Relaxed structures: PtAgCuAl3

In PtAgCuAl3, every Ag atom was replaced by Ti, Ru or Rh. Each began in the structure of PtAgCuAl3, and the atoms and the lattice relaxed within its symmetry.

PtAgCuAl3 (Pmm2), relaxed in vdW-DF-cx (VASP):
{"group": "Pmm2", "cell": {"a": 4.137, "b": 4.141, "c": 5.976}, "sites": [["Ag", "1b", 0, 0.5, 0.2275], ["Al", "1b", 0, 0.5, 0.7524], ["Al", "1c", 0.5, 0, 0.2525], ["Al", "1c", 0.5, 0, 0.7603], ["Cu", "1a", 0, 0, 0.985], ["Pt", "1d", 0.5, 0.5, 0.5222]]}

PtAgCuAl3 (Pmm2), relaxed in HSE06 (our DFT code):
{"group": "Pmm2", "cell": {"a": 4.131, "b": 4.247, "c": 5.923}, "sites": [["Ag", "1c", 0.5, 0, 0.7675], ["Al", "1b", 0, 0.5, 0.2352], ["Al", "1b", 0, 0.5, 0.7455], ["Al", "1c", 0.5, 0, 0.2579], ["Cu", "1a", 0, 0, 0.0182], ["Pt", "1d", 0.5, 0.5, 0.4757]]}

PtAgCuAl3 (Pmm2), relaxed in HISS (our DFT code):
{"group": "Pmm2", "cell": {"a": 4.129, "b": 4.246, "c": 5.907}, "sites": [["Ag", "1c", 0.5, 0, 0.7675], ["Al", "1b", 0, 0.5, 0.2351], ["Al", "1b", 0, 0.5, 0.7445], ["Al", "1c", 0.5, 0, 0.2591], ["Cu", "1a", 0, 0, 0.0184], ["Pt", "1d", 0.5, 0.5, 0.4754]]}

PtTiCuAl3 (Pmm2), relaxed in vdW-DF-cx (VASP):
{"group": "Pmm2", "cell": {"a": 4.089, "b": 4.126, "c": 5.997}, "sites": [["Al", "1b", 0, 0.5, 0.2436], ["Al", "1b", 0, 0.5, 0.7599], ["Al", "1c", 0.5, 0, 0.2414], ["Cu", "1a", 0, 0, 0.0001], ["Pt", "1d", 0.5, 0.5, 0.5029], ["Ti", "1c", 0.5, 0, 0.752]]}

PtTiCuAl3 (Pmm2), relaxed in r2SCAN+SOC (our DFT code):
{"group": "Pmm2", "cell": {"a": 4.096, "b": 4.13, "c": 5.98}, "sites": [["Al", "1b", 0, 0.5, 0.2437], ["Al", "1b", 0, 0.5, 0.759], ["Al", "1c", 0.5, 0, 0.2422], ["Cu", "1a", 0, 0, 0.0002], ["Pt", "1d", 0.5, 0.5, 0.503], ["Ti", "1c", 0.5, 0, 0.7519]]}

PtTiCuAl3 (Pmm2), relaxed in HSE06 (our DFT code):
{"group": "Pmm2", "cell": {"a": 4.092, "b": 4.139, "c": 6.003}, "sites": [["Al", "1b", 0, 0.5, 0.2454], ["Al", "1b", 0, 0.5, 0.7586], ["Al", "1c", 0.5, 0, 0.243], ["Cu", "1a", 0, 0, 0.9997], ["Pt", "1d", 0.5, 0.5, 0.504], ["Ti", "1c", 0.5, 0, 0.7492]]}

PtTiCuAl3 (Pmm2), relaxed in HISS (our DFT code):
{"group": "Pmm2", "cell": {"a": 4.087, "b": 4.132, "c": 5.981}, "sites": [["Al", "1b", 0, 0.5, 0.2455], ["Al", "1b", 0, 0.5, 0.7581], ["Al", "1c", 0.5, 0, 0.2433], ["Cu", "1a", 0, 0, 0.9994], ["Pt", "1d", 0.5, 0.5, 0.5047], ["Ti", "1c", 0.5, 0, 0.7491]]}

PtRuCuAl3 (Pmm2), relaxed in r2SCAN (our DFT code):
{"group": "Pmm2", "cell": {"a": 3.987, "b": 3.995, "c": 6.08}, "sites": [["Al", "1b", 0, 0.5, 0.2468], ["Al", "1b", 0, 0.5, 0.76], ["Al", "1c", 0.5, 0, 0.235], ["Cu", "1a", 0, 0, 0.0029], ["Pt", "1d", 0.5, 0.5, 0.4924], ["Ru", "1c", 0.5, 0, 0.7629]]}

PtRuCuAl3 (Pmm2), relaxed in vdW-DF-cx (VASP):
{"group": "Pmm2", "cell": {"a": 3.972, "b": 3.988, "c": 6.11}, "sites": [["Al", "1b", 0, 0.5, 0.7664], ["Al", "1c", 0.5, 0, 0.2407], ["Al", "1c", 0.5, 0, 0.7525], ["Cu", "1a", 0, 0, 0.9965], ["Pt", "1d", 0.5, 0.5, 0.5078], ["Ru", "1b", 0, 0.5, 0.2362]]}

PtRuCuAl3 (Pmm2), relaxed in r2SCAN+SOC (our DFT code):
{"group": "Pmm2", "cell": {"a": 3.991, "b": 4.0, "c": 6.06}, "sites": [["Al", "1b", 0, 0.5, 0.2471], ["Al", "1b", 0, 0.5, 0.7594], ["Al", "1c", 0.5, 0, 0.2358], ["Cu", "1a", 0, 0, 0.0025], ["Pt", "1d", 0.5, 0.5, 0.493], ["Ru", "1c", 0.5, 0, 0.7621]]}

PtRuCuAl3 (Pmm2), relaxed in HSE06 (our DFT code):
{"group": "Pmm2", "cell": {"a": 3.922, "b": 3.987, "c": 6.18}, "sites": [["Al", "1b", 0, 0.5, 0.7699], ["Al", "1c", 0.5, 0, 0.243], ["Al", "1c", 0.5, 0, 0.7466], ["Cu", "1a", 0, 0, 0.9956], ["Pt", "1d", 0.5, 0.5, 0.5096], ["Ru", "1b", 0, 0.5, 0.2352]]}

PtRhCuAl3 (Pmm2), relaxed in r2SCAN (our DFT code):
{"group": "Pmm2", "cell": {"a": 3.994, "b": 3.995, "c": 6.082}, "sites": [["Al", "1b", 0, 0.5, 0.2442], ["Al", "1b", 0, 0.5, 0.7577], ["Al", "1c", 0.5, 0, 0.2362], ["Cu", "1a", 0, 0, 0.0062], ["Pt", "1d", 0.5, 0.5, 0.4866], ["Rh", "1c", 0.5, 0, 0.7691]]}

PtRhCuAl3 (Pmm2), relaxed in vdW-DF-cx (VASP):
{"group": "Pmm2", "cell": {"a": 3.956, "b": 4.012, "c": 6.11}, "sites": [["Al", "1b", 0, 0.5, 0.7674], ["Al", "1c", 0.5, 0, 0.2441], ["Al", "1c", 0.5, 0, 0.7529], ["Cu", "1a", 0, 0, 0.9934], ["Pt", "1d", 0.5, 0.5, 0.5132], ["Rh", "1b", 0, 0.5, 0.2289]]}

PtRhCuAl3 (Pmm2), relaxed in r2SCAN+SOC (our DFT code):
{"group": "Pmm2", "cell": {"a": 3.998, "b": 4.0, "c": 6.062}, "sites": [["Al", "1b", 0, 0.5, 0.7631], ["Al", "1c", 0.5, 0, 0.2433], ["Al", "1c", 0.5, 0, 0.7552], ["Cu", "1a", 0, 0, 0.9941], ["Pt", "1d", 0.5, 0.5, 0.5129], ["Rh", "1b", 0, 0.5, 0.2314]]}

PtRhCuAl3 (Pmm2), relaxed in HSE06 (our DFT code):
{"group": "Pmm2", "cell": {"a": 3.925, "b": 3.996, "c": 6.194}, "sites": [["Al", "1b", 0, 0.5, 0.7663], ["Al", "1c", 0.5, 0, 0.2464], ["Al", "1c", 0.5, 0, 0.75], ["Cu", "1a", 0, 0, 0.9931], ["Pt", "1d", 0.5, 0.5, 0.5156], ["Rh", "1b", 0, 0.5, 0.2284]]}

PtRhCuAl3 (Pmm2), relaxed in HISS (our DFT code):
{"group": "Pmm2", "cell": {"a": 3.907, "b": 3.978, "c": 6.208}, "sites": [["Al", "1b", 0, 0.5, 0.766], ["Al", "1c", 0.5, 0, 0.2464], ["Al", "1c", 0.5, 0, 0.7497], ["Cu", "1a", 0, 0, 0.9932], ["Pt", "1d", 0.5, 0.5, 0.5163], ["Rh", "1b", 0, 0.5, 0.2284]]}

PtRhCuAl3 (Pmm2), held on the lattice of PtAgCuAl3, relaxed in r2SCAN (our DFT code):
{"group": "Pmm2", "cell": {"a": 4.137, "b": 4.142, "c": 5.986}, "sites": [["Al", "1b", 0, 0.5, 0.2464], ["Al", "1b", 0, 0.5, 0.7548], ["Al", "1c", 0.5, 0, 0.2388], ["Cu", "1a", 0, 0, 0.0034], ["Pt", "1d", 0.5, 0.5, 0.4884], ["Rh", "1c", 0.5, 0, 0.7682]]}

PtRhCuAl3 (Pmm2), held on the lattice of PtAgCuAl3, relaxed in vdW-DF-cx (VASP):
{"group": "Pmm2", "cell": {"a": 4.138, "b": 4.141, "c": 5.976}, "sites": [["Al", "1b", 0, 0.5, 0.7616], ["Al", "1c", 0.5, 0, 0.2452], ["Al", "1c", 0.5, 0, 0.7536], ["Cu", "1a", 0, 0, 0.9963], ["Pt", "1d", 0.5, 0.5, 0.5113], ["Rh", "1b", 0, 0.5, 0.2319]]}

PtRhCuAl3 (Pmm2), held on the lattice of PtAgCuAl3, relaxed in r2SCAN+SOC (our DFT code):
{"group": "Pmm2", "cell": {"a": 4.136, "b": 4.147, "c": 5.971}, "sites": [["Al", "1b", 0, 0.5, 0.2467], ["Al", "1b", 0, 0.5, 0.754], ["Al", "1c", 0.5, 0, 0.2401], ["Cu", "1a", 0, 0, 0.003], ["Pt", "1d", 0.5, 0.5, 0.4889], ["Rh", "1c", 0.5, 0, 0.7674]]}

PtRhCuAl3 (Pmm2), held on the lattice of PtAgCuAl3, relaxed in HSE06 (our DFT code):
{"group": "Pmm2", "cell": {"a": 4.13, "b": 4.247, "c": 5.924}, "sites": [["Al", "1b", 0, 0.5, 0.2443], ["Al", "1b", 0, 0.5, 0.7532], ["Al", "1c", 0.5, 0, 0.2484], ["Cu", "1a", 0, 0, 0.0028], ["Pt", "1d", 0.5, 0.5, 0.4871], ["Rh", "1c", 0.5, 0, 0.7642]]}

PtRhCuAl3 (Pmm2), held on the lattice of PtAgCuAl3, relaxed in HISS (our DFT code):
{"group": "Pmm2", "cell": {"a": 4.129, "b": 4.245, "c": 5.907}, "sites": [["Al", "1b", 0, 0.5, 0.2444], ["Al", "1b", 0, 0.5, 0.7525], ["Al", "1c", 0.5, 0, 0.2496], ["Cu", "1a", 0, 0, 0.0024], ["Pt", "1d", 0.5, 0.5, 0.4868], ["Rh", "1c", 0.5, 0, 0.7643]]}
